Triclinic C6H2B2Cl2Se4 from first principles

This crystal was built from C6H2B2Cl2O4 (P-1) by replacing O by Se.

Structure relaxed by r2SCAN+D3(BJ) in our DFT code. Also run on that structure: the hybrid HSE06+D3(BJ) (VASP).

Computing times, on virtual CPUs of a shared AMD EPYC server
Method | k-points | One run
r2SCAN+D3(BJ) (our DFT code) | 5×4×3 | 89 s on 1 CPU
r2SCAN+D3(BJ) (VASP) | 5×4×3 | not given
r2SCAN+D4 (our DFT code) | 5×4×3 | 55 s on 1 CPU
TASK (VASP) | 5×4×3 | not given
RS-DDH (VASP) | 3×2×2 | not given
HSE06+D3(BJ) (VASP) | 3×2×2 | not given
One run is the wall time to compute the 16-atom cell from scratch, at fixed geometry with those k-points, plus any analysis of its bands, orbitals and charges, which differs between methods. One run of RS-DDH (VASP) leaves out the run for its permittivity.

An atom moved by 1.1 Å as the cell relaxed, so its bonds may not be those that it was built with. The cell's proportions changed by 73% as it relaxed. The formation energy's elemental references include diamond-cubic C.

Property | Method and value
Band gap (eV) | r2SCAN+D3(BJ) gives 3.20, HSE06+D3(BJ) gives 3.89
Formation energy (eV/atom) | r2SCAN+D3(BJ) gives −0.144
Volume per atom (Å³) | r2SCAN+D3(BJ) gives 19.11
Harmonic-mean electron mass (m_e) | r2SCAN+D3(BJ) gives 1.166

In r2SCAN+D3(BJ) the gap is nearly direct; the valence edge is mainly Se p and C p. The hybrid RS-DDH in the program VASP disagrees on the band gap, giving 4.95 eV. The machine-learned potential MACE-MPA-0+D3(BJ) has no result, as it relaxes the crystal to another structure.

The crystal is triclinic (P-1). Its primitive cell in extended XYZ format, in Å:
16
Lattice="4.0582 -0.2697 -0.5457 -0.5491 7.2671 0.5393 -2.4091 -1.6183 10.6278" pbc="T T T"
H 1.852 0.011 8.639
H -0.752 5.368 1.983
B -0.235 4.001 7.611
B 1.335 1.379 3.011
C 0.993 1.943 9.028
C 0.107 3.436 1.594
C 0.731 2.925 9.995
C 0.369 2.454 0.626
C 1.641 0.766 9.385
C -0.541 4.613 1.236
Se -0.103 4.539 9.454
Se 1.203 0.84 1.167
Se 0.45 2.24 7.232
Se 0.65 3.139 3.389
Cl -0.898 5.063 6.399
Cl 1.998 0.316 4.223